Orthorhombic GePb2O6 from first principles

GePb2O6 was built from GeSi2O6 (C222; itself made from SiO2 by substitution) by replacing Si by Hf, then replacing Hf by Pb.

Method
GPAW relaxed the cell in PBE, with GPAW's PBE PAW data sets, plane waves to 800 eV, Gaussian smearing of 0.02 eV. That geometry also served for the hybrid r2SCAN0 (VASP). A copy was also relaxed with the machine-learned potential MACE-MPA-0.

Computing times, on virtual CPUs of a shared server
Method | k-points | One run
PBE (GPAW) | 5×5×4 | 5 min on 2 CPUs
r2SCAN (VASP) | 5×5×4 | not given
r2SCAN0 (VASP) | 3×3×2 | not given
MACE-MPA-0 | n/a | under 1 s on 1 CPU
One run is the wall time to compute the 9-atom cell from scratch, at fixed geometry with those k-points, plus any analysis of its bands, orbitals and charges, which differs between methods.

A machine-learned potential finds that this structure, once disturbed, distorts and gains at least 133 meV per atom. Spin-orbit coupling is left out of the properties listed below, though the crystal holds Pb.

Properties
Band gap (eV): PBE gives 0.75, r2SCAN0 gives 3.01
Formation energy (eV/atom): PBE gives −0.805, MACE-MPA-0 gives −0.978
Volume per atom (Å³): PBE gives 22.69, MACE-MPA-0 gives 23.60
Harmonic-mean electron mass (m_e): PBE gives 0.340

In PBE the gap is nearly direct; the valence edge is mainly O p; the conduction edge is mainly O p and Pb s. In Quantum ESPRESSO, PBE gives a formation energy of −0.739 eV/atom. Local-orbital vdW-DF-C09 in the program SIESTA has no result, as it relaxes the crystal to another structure.

Stability
At 0 K, MACE-MPA-0 finds it unstable, with imaginary vibration at the zone centre (down to 105i cm⁻¹).

Structure
The crystal is orthorhombic (C222). Its primitive cell in fractional coordinates:
a, b, c = 5.904, 5.904, 6.723 Å; α, β, γ = 90°, 90°, 119.37°
O 0.1697 0.8303 0.5
O 0.3904 0.2145 0.8533
O 0.7855 0.6096 0.1467
O 0.8303 0.1697 0.5
O 0.6096 0.7855 0.8533
O 0.2145 0.3904 0.1467
Pb 0.5 0 0.6761
Pb 0 0.5 0.3239
Ge 0.5 0.5 0